Trigonal CaTiS3 from first principles

CaTiS3 was built from SrTiS3 (P3m1; itself made from La2O3 by substitution) by replacing Sr by Ca.

Method
We optimised the atoms and lattice with plane-wave PBE in VASP, keeping the symmetry. We then ran the hybrid HSE03 (VASP) on the result. For comparison we relaxed it with the machine-learned potential PET-MAD-S 1.6.

Computing times, on virtual CPUs of a shared server
Method | k-points | One run
PBE (VASP) | 7×7×4 | 68 s on 1 CPU
HSE03 (VASP) | 4×4×2 | 3.5 min on 2 CPUs
PET-MAD-S 1.6 | n/a | under 1 s on 1 CPU
One run is the wall time to compute the 5-atom cell from scratch, at fixed geometry with those k-points, plus any analysis of its bands, orbitals and charges, which differs between methods.

A machine-learned potential finds that this structure, once disturbed, distorts and gains at least 64 meV per atom. The HSE03 k-mesh misses a band edge, which was reached by a step of 0.55 eV along the PBE bands. The formation energy's elemental references include the S8 molecule.

Structure
data_CaTiS3
_symmetry_space_group_name_H-M 'P3m1'
_symmetry_Int_Tables_number 156
_cell_length_a 4.202
_cell_length_b 4.202
_cell_length_c 6.777
_cell_angle_alpha 90
_cell_angle_beta 90
_cell_angle_gamma 120
loop_
_atom_site_label
_atom_site_fract_x
_atom_site_fract_y
_atom_site_fract_z
S1 0.3333 0.6667 0.2798
S2 0 0 0.6044
S3 0.6667 0.3333 0.0482
Ti1 0 0 0.2593
Ca1 0.3333 0.6667 0.8083

Stability
At 0 K, PBE finds no imaginary vibration at the zone centre, though PET-MAD-S 1.6 finds it unstable against strain.

Properties
Property | Method and value
Band gap (eV) | PBE gives 0.34, HSE03 gives 0.88
Formation energy (eV/atom) | PBE gives −1.361, PET-MAD-S 1.6 gives −1.599
Volume per atom (Å³) | PBE gives 20.72, PET-MAD-S 1.6 gives 20.69
Bulk modulus (GPa) | PBE gives 68
Harmonic-mean electron mass (m_e) | PBE gives 0.810
Harmonic-mean hole mass (m_e) | PBE gives 0.57

In PBE the gap is indirect; the valence edge is mainly S p; the conduction edge is mainly Ti d.